Relaxed structures: Hf2SSe3

One point defect at a time was put into Hf2SSe3: Se vacancy (site 1 of 6); Se vacancy (site 6 of 6). The perfect cell has 36 atoms. Its lattice was held, and the atoms relaxed.

A neutral Se vacancy (site 1 of 6) in Hf2SSe3 (P3m1), 36-atom cell, relaxed in PBE+D3(BJ) (GPAW):
{"group": "P31m", "cell": {"a": 6.388, "c": 23.957}, "sites": [["Hf", "3c", 0, 0.3333, 0.7467], ["Hf", "3c", 0, 0.3336, 0.5019], ["Hf", "3c", 0, 0.3337, 0.0006], ["Hf", "3c", 0, 0.3871, 0.2604], ["S", "3c", 0, "2/3", 0.56], ["S", "3c", 0, 0.7052, 0.3134], ["Se", "1a", 0, 0, 0.4344], ["Se", "1a", 0, 0, 0.68], ["Se", "1a", 0, 0, 0.9341], ["Se", "2b", "1/3", "2/3", 0.187], ["Se", "2b", "1/3", "2/3", 0.4338], ["Se", "2b", "1/3", "2/3", 0.68], ["Se", "2b", "1/3", "2/3", 0.934], ["Se", "3c", 0, 0.6667, 0.8136], ["Se", "3c", 0, 0.6672, 0.0678]]}

A neutral Se vacancy (site 6 of 6) in Hf2SSe3 (P3m1), 36-atom cell, spin-polarized, relaxed in PBE+D3(BJ) (GPAW):
{"group": "P31m", "cell": {"a": 6.388, "c": 23.957}, "sites": [["Hf", "3c", 0, 0.6182, 0.7434], ["Hf", "3c", 0, 0.6661, 0.502], ["Hf", "3c", 0, 0.6663, 0.0016], ["Hf", "3c", 0, 0.6667, 0.2565], ["S", "1a", 0, 0, 0.3147], ["S", "1a", 0, 0, 0.5602], ["S", "2b", "1/3", "2/3", 0.3147], ["S", "2b", "1/3", "2/3", 0.5609], ["Se", "1a", 0, 0, 0.0681], ["Se", "2b", "1/3", "2/3", 0.0682], ["Se", "2b", "1/3", "2/3", 0.8158], ["Se", "3c", 0, 0.3042, 0.6803], ["Se", "3c", 0, 0.3327, 0.9344], ["Se", "3c", 0, 0.3332, 0.4345], ["Se", "3c", 0, 0.3333, 0.1887]]}
